Computed properties of CuGe3SSe3 (R3m)

CuGe3SSe3 was derived from SnGe3SSe3 (R3m; itself made from GeSe by substitution) by replacing Sn by Cu.

Method
We optimised the atoms and lattice with plane-wave PBE in VASP, keeping the symmetry.

Computing times, on virtual CPUs of a shared server
Method | k-points | One run
PBE (VASP) | 11×11×11 | 2.5 min on 6 CPUs
r2SCAN (VASP) | 11×11×11 | 7.5 min on 6 CPUs
One run is the wall time to compute the 8-atom cell from scratch, at fixed geometry with those k-points, plus any analysis of its bands, orbitals and charges, which differs between methods.

A machine-learned potential finds that this structure, once disturbed, distorts and gains at least 38 meV per atom. The density of states is a broadened average over interpolated bands, and can be 20% or more from the value at the Fermi level itself. The formation energy's elemental references include the S8 molecule.

Structure
{"space_group": "R3m (No. 160, hexagonal axes)", "abc_angstrom": [3.855, 3.855, 38.198], "angles": [90, 90, 120], "sites": [["S", "3a", 0, 0, 0.1236], ["Ge", "3a", 0, 0, 0.997], ["Ge", "3a", 0, 0, 0.7541], ["Ge", "3a", 0, 0, 0.5042], ["Se", "3a", 0, 0, 0.3715], ["Se", "3a", 0, 0, 0.8771], ["Se", "3a", 0, 0, 0.6189], ["Cu", "3a", 0, 0, 0.2536]]}

Properties
Method | Formation energy (eV/atom) | Volume per atom (Å³) | Density of states at E_F (states/eV per atom)
PBE | −0.156 | 20.48 | 0.45

It has no band gap in PBE, and the states at the Fermi level are mainly Se p and Cu d. The machine-learned potential SevenNet-0 has no result, as it relaxes the crystal to another structure.